Relaxed structures: La2AsSb

In La2AsSb, one Sb atom in 7 was replaced by P, Sn or Bi. All runs used one cell of 28 atoms, in which the atoms and the lattice relaxed.

La2AsSb (R-3m), relaxed in r2SCAN (VASP):
{"group": "R-3m", "cell": {"a": 4.498, "c": 22.189}, "sites": [["As", "3b", 0, 0, 0.5], ["La", "6c", 0, 0, 0.2451], ["Sb", "3a", 0, 0, 0]]}

P substituting for Sb in La2AsSb (R-3m), 1 in 7, relaxed in r2SCAN (VASP):
{"group": "R-3", "cell": {"a": 11.852, "c": 22.026}, "sites": [["As", "3b", 0, 0, 0.5], ["As", "18f", 0.045, 0.2372, 0.1668], ["La", "6c", 0, 0, 0.2453], ["La", "18f", 0.0453, 0.2288, 0.9147], ["La", "18f", 0.0491, 0.2397, 0.422], ["P", "3a", 0, 0, 0], ["Sb", "18f", 0.0488, 0.2389, 0.6664]]}

P substituting for Sb in La2AsSb (R-3m), 1 in 7, relaxed in PBEsol (VASP):
{"group": "R-3", "cell": {"a": 11.668, "c": 21.701}, "sites": [["As", "3b", 0, 0, 0.5], ["As", "18f", 0.0446, 0.2374, 0.1672], ["La", "6c", 0, 0, 0.2452], ["La", "18f", 0.045, 0.2282, 0.9145], ["La", "18f", 0.0491, 0.2397, 0.4222], ["P", "3a", 0, 0, 0], ["Sb", "18f", 0.0487, 0.2387, 0.6665]]}

Sn substituting for Sb in La2AsSb (R-3m), 1 in 7, relaxed in r2SCAN (VASP):
{"group": "R-3", "cell": {"a": 11.882, "c": 22.26}, "sites": [["As", "3b", 0, 0, 0.5], ["As", "18f", 0.0473, 0.2386, 0.167], ["La", "6c", 0, 0, 0.2448], ["La", "18f", 0.0473, 0.2378, 0.4215], ["La", "18f", 0.0477, 0.2391, 0.9112], ["Sb", "18f", 0.0482, 0.2385, 0.6668], ["Sn", "3a", 0, 0, 0]]}

Sn substituting for Sb in La2AsSb (R-3m), 1 in 7, relaxed in PBEsol (VASP):
{"group": "R-3", "cell": {"a": 11.683, "c": 21.962}, "sites": [["As", "3b", 0, 0, 0.5], ["As", "18f", 0.0472, 0.8086, 0.1669], ["La", "6c", 0, 0, 0.2447], ["La", "18f", 0.0474, 0.8097, 0.4216], ["La", "18f", 0.0478, 0.8079, 0.9107], ["Sb", "18f", 0.0484, 0.8096, 0.6668], ["Sn", "3a", 0, 0, 0]]}

Bi substituting for Sb in La2AsSb (R-3m), 1 in 7, relaxed in r2SCAN (VASP):
{"group": "R-3", "cell": {"a": 11.914, "c": 22.217}, "sites": [["As", "3b", 0, 0, 0.5], ["As", "18f", 0.0481, 0.8099, 0.1666], ["Bi", "3a", 0, 0, 0], ["La", "6c", 0, 0, 0.2451], ["La", "18f", 0.0473, 0.8096, 0.4215], ["La", "18f", 0.048, 0.808, 0.9113], ["Sb", "18f", 0.0473, 0.8094, 0.6667]]}

Bi substituting for Sb in La2AsSb (R-3m), 1 in 7, relaxed in PBEsol (VASP):
{"group": "R-3", "cell": {"a": 11.724, "c": 21.905}, "sites": [["As", "3b", 0, 0, 0.5], ["As", "18f", 0.0482, 0.2382, 0.1665], ["Bi", "3a", 0, 0, 0], ["La", "6c", 0, 0, 0.2449], ["La", "18f", 0.0473, 0.2378, 0.4216], ["La", "18f", 0.0481, 0.2403, 0.911], ["Sb", "18f", 0.0474, 0.2379, 0.6667]]}
